Relaxed structures: CrNi3

In CrNi3, a fraction x of the Ni atoms was replaced by Co. Every composition used one cell of 8 atoms with 6 of these sites, and the atoms and the lattice relaxed.

CrNi3 (Pm-3m), spin-polarized, relaxed in PBEsol (our DFT code):
{"group": "Pm-3m", "cell": {"a": 3.496}, "sites": [["Cr", "1a", 0, 0, 0], ["Ni", "3c", 0, 0.5, 0.5]]}

CrNi3 (Pm-3m), spin-polarized, relaxed in vdW-DF2 (VASP):
{"group": "Pm-3m", "cell": {"a": 3.633}, "sites": [["Cr", "1a", 0, 0, 0], ["Ni", "3c", 0, 0.5, 0.5]]}

CrNi3 (Pm-3m), spin-polarized, relaxed in HSE06 (our DFT code) (doubtful):
{"group": "Pm-3m", "cell": {"a": 3.583}, "sites": [["Cr", "1a", 0, 0, 0], ["Ni", "3c", 0, 0.5, 0.5]]}

Cr2CoNi5 (I4/mmm), spin-polarized, relaxed in r2SCAN (our DFT code) (doubtful):
{"group": "I4/mmm", "cell": {"a": 4.996, "c": 7.064}, "sites": [["Co", "2b", 0, 0, 0.5], ["Cr", "4c", 0, 0.5, 0], ["Ni", "2a", 0, 0, 0], ["Ni", "8f", 0.25, 0.25, 0.25]]}

Cr2Co3Ni3 (Fmmm), spin-polarized, relaxed in r2SCAN (our DFT code) (doubtful):
{"group": "Fmmm", "cell": {"a": 6.915, "b": 7.045, "c": 7.129}, "sites": [["Co", "4b", 0, 0, 0.5], ["Co", "8e", 0.25, 0.25, 0], ["Cr", "8c", 0, 0.25, 0.25], ["Ni", "4a", 0, 0, 0], ["Ni", "8d", 0.25, 0, 0.25]]}

CrCo3 (Pm-3m), spin-polarized, relaxed in vdW-DF2 (VASP):
{"group": "Pm-3m", "cell": {"a": 3.548}, "sites": [["Co", "3c", 0, 0.5, 0.5], ["Cr", "1a", 0, 0, 0]]}
